Relaxed structures: LaRu2P2

In LaRu2P2, one La atom in 5 was replaced by Sr, Ba or Gd. All runs used one cell of 25 atoms, in which the atoms and the lattice relaxed.

LaRu2P2 (I4/mmm), relaxed in r2SCAN (VASP):
{"group": "I4/mmm", "cell": {"a": 4.026, "c": 10.962}, "sites": [["La", "2a", 0, 0, 0], ["P", "4e", 0, 0, 0.3547], ["Ru", "4d", 0, 0.5, 0.25]]}

Sr substituting for La in LaRu2P2 (I4/mmm), 1 in 5, relaxed in r2SCAN (VASP):
{"group": "I4/m", "cell": {"a": 9.004, "c": 11.024}, "sites": [["La", "8h", 0.1003, 0.3016, 0.5], ["P", "4e", 0, 0, 0.3545], ["P", "16i", 0.1009, 0.3011, 0.1465], ["Ru", "4d", 0, 0.5, 0.25], ["Ru", "16i", 0.0996, 0.8003, 0.2499], ["Sr", "2a", 0, 0, 0]]}

Sr substituting for La in LaRu2P2 (I4/mmm), 1 in 5, relaxed in PBE (VASP):
{"group": "I4/m", "cell": {"a": 9.049, "c": 10.942}, "sites": [["La", "8h", 0.0996, 0.3009, 0.5], ["P", "4e", 0, 0, 0.3564], ["P", "16i", 0.101, 0.3013, 0.1443], ["Ru", "4d", 0, 0.5, 0.25], ["Ru", "16i", 0.0996, 0.8002, 0.2497], ["Sr", "2a", 0, 0, 0]]}

Ba substituting for La in LaRu2P2 (I4/mmm), 1 in 5, relaxed in r2SCAN (VASP):
{"group": "I4/m", "cell": {"a": 9.006, "c": 11.221}, "sites": [["Ba", "2a", 0, 0, 0], ["La", "8h", 0.0992, 0.3026, 0.5], ["P", "4e", 0, 0, 0.3556], ["P", "16i", 0.0995, 0.3004, 0.1493], ["Ru", "4d", 0, 0.5, 0.25], ["Ru", "16i", 0.1, 0.8001, 0.253]]}

Ba substituting for La in LaRu2P2 (I4/mmm), 1 in 5, relaxed in PBE (VASP):
{"group": "I4/m", "cell": {"a": 9.049, "c": 11.144}, "sites": [["Ba", "2a", 0, 0, 0], ["La", "8h", 0.0995, 0.3022, 0.5], ["P", "4e", 0, 0, 0.358], ["P", "16i", 0.0994, 0.3002, 0.1473], ["Ru", "4d", 0, 0.5, 0.25], ["Ru", "16i", 0.1001, 0.8001, 0.2533]]}
